Relaxed structures: Fe2Co

The outermost plane of Fe on both faces of a (010) film of Fe2Co was replaced by Mn, Cu or Ru. The film has 12 atoms in its cell. They relaxed, at the in-plane lattice that an earlier step gave it.

A (010) film of Fe2Co, about 8 Å thick ({110} on the underlying cubic axes), with Cu for the outermost Fe, spin-polarized, relaxed in PBEsol:
12
Lattice="6.1036 -0.0001 0 -0.6379 2.7167 0 0 0 18.9835" pbc="T T F"
Cu 1.926 0.452 6.478
Cu 3.54 2.264 6.478
Co -0.319 1.358 6.677
Co 0 0 8.508
Fe 3.86 0.906 8.511
Fe 1.605 1.81 8.511
Fe 1.924 0.452 10.473
Co -0.319 1.358 10.476
Fe 3.541 2.265 10.473
Co 0 0 12.306
Cu 3.859 0.906 12.505
Cu 1.607 1.811 12.505
